Computed properties of Sr3CaAg6In2 (Pm)

This crystal was built from Sr2Ag3In (Cm) by replacing 25% of the Sr by Ca in an ordered pattern.

Structure relaxed by r2SCAN in our DFT code. Relaxed separately: PBEsol (our DFT code), the machine-learned potential PET-OMat-S and GAM (VASP).

Computing times, on virtual CPUs of a shared AMD EPYC server
Method | k-points | One run
r2SCAN (our DFT code) | 6×4×4 | 3 min on 1 CPU
PBEsol (our DFT code) | 6×4×4 | 1.8 min on 1 CPU
GAM (VASP) | 6×4×4 | not given
PET-OMat-S | n/a | under 1 s on 1 CPU
One run is the wall time to compute the 12-atom cell from scratch, at fixed geometry with those k-points, plus any analysis of its bands, orbitals and charges, which differs between methods.

GAM is a nonseparable gradient functional of the Minnesota family, made for molecules, including those with transition metals. The density of states is a broadened average over interpolated bands, and can be 20% or more from the value at the Fermi level itself.

The crystal is monoclinic (Pm). Its primitive cell in extended XYZ format, in Å:
12
Lattice="0 4.8371 0 -5.2246 0 5.8392 5.9071 0 5.7544" pbc="T T T"
Ca 5.87 0 5.753
Sr 0.36 2.419 5.793
Sr 2.704 0 8.107
Sr -2.882 2.419 8.064
Ag 2.665 0 4.658
Ag -2.994 2.419 4.72
Ag -0.61 0 8.227
Ag -0.944 2.419 2.412
Ag -1.933 0 5.682
Ag 3.723 2.419 5.664
In 0.043 0 3.414
In 0.338 2.419 9.299

Property | Method and value
Formation energy (eV/atom) | r2SCAN gives −0.343, PBEsol gives −0.318, PET-OMat-S gives −0.343, GAM gives −0.092
Volume per atom (Å³) | r2SCAN gives 26.02, PBEsol gives 24.96, PET-OMat-S gives 26.72, GAM gives 29.13
Bulk modulus (GPa) | PBEsol gives 50, PET-OMat-S gives 39
Density of states within 0.4 eV of E_F (states/eV per atom) | r2SCAN gives 0.52, PBEsol gives 0.54, GAM gives 0.56

It has no band gap in r2SCAN.

At 0 K, r2SCAN finds no imaginary vibration at the zone centre.